Relaxed structures: Ti3SiO8

In Ti3SiO8, every Ti atom was replaced by Ge, Zr or Hf. Each began in the structure of Ti3SiO8, and the atoms and the lattice relaxed within its symmetry.

Zr3SiO8 (C2/m), relaxed in PBE (VASP):
{"group": "C2/m", "cell": {"a": 9.32, "b": 6.297, "c": 4.783, "beta": 90.32}, "sites": [["O", "4i", 0.139, 0, 0.6685], ["O", "4i", 0.1486, 0.5, 0.7258], ["O", "8j", 0.0928, 0.284, 0.1796], ["Si", "2b", 0, 0.5, 0], ["Zr", "2a", 0, 0, 0], ["Zr", "4f", 0.25, 0.25, 0.5]]}

Zr3SiO8 (C2/m), held on the lattice of Ti3SiO8, relaxed in PBE (VASP):
{"group": "C2/m", "cell": {"a": 9.038, "b": 5.826, "c": 4.553, "beta": 90.15}, "sites": [["O", "4i", 0.1184, 0, 0.6324], ["O", "4i", 0.123, 0.5, 0.6915], ["O", "8j", 0.1117, 0.2837, 0.1481], ["Si", "2b", 0, 0.5, 0], ["Zr", "2a", 0, 0, 0], ["Zr", "4f", 0.25, 0.25, 0.5]]}
